TaVH (C2/c)

The starting structure is that of V2H (I4_1/amd), with half of the V replaced by Ta in one ordered arrangement.

Structure relaxed by PBE in the program VASP. Relaxed separately: the machine-learned potential PET-OMAD-S.

Computing times, on virtual CPUs of a shared server
Method | k-points | One run
PBE (VASP) | 7×7×7 | not given
r2SCAN (Quantum ESPRESSO) | 7×7×7 | 13 min on 16 CPUs
PET-OMAD-S | n/a | under 1 s on 1 CPU
One run is the wall time to compute the 12-atom cell from scratch, at fixed geometry with those k-points, plus any analysis of its bands, orbitals and charges, which differs between methods.

A machine-learned potential finds that this structure, once disturbed, distorts and gains at least 37 meV per atom. The density of states is a broadened average over interpolated bands, and can be 20% or more from the value at the Fermi level itself.

The crystal is monoclinic (C2/c). Its primitive cell in POSCAR format:
TaVH
1.0
3.5416 -4.2759 0.0144
3.5416 4.2759 0.0144
-3.5236 0 4.5057
H V Ta
4 4 4
Direct
0.5 0 0.5
0 0 0.5
0 0.5 0
0 0 0
0.7396 0.2364 0.0043
0.2364 0.7396 0.5043
0.2604 0.7636 0.9957
0.7636 0.2604 0.4957
0.7363 0.7342 0.0058
0.7342 0.7363 0.5058
0.2637 0.2658 0.9942
0.2658 0.2637 0.4942

Property | PBE | PET-OMAD-S
Formation energy (eV/atom) | −0.059 | −0.111
Volume per atom (Å³) | 11.41 | 11.01
Bulk modulus (GPa) | n/a | 189
Density of states within 0.4 eV of E_F (states/eV per atom) | 0.65 | n/a

It has no band gap in PBE, and the states at the Fermi level are mainly V d and Ta d.

At 0 K, PET-OMAD-S finds it unstable, with imaginary vibration at the zone centre (down to 492i cm⁻¹).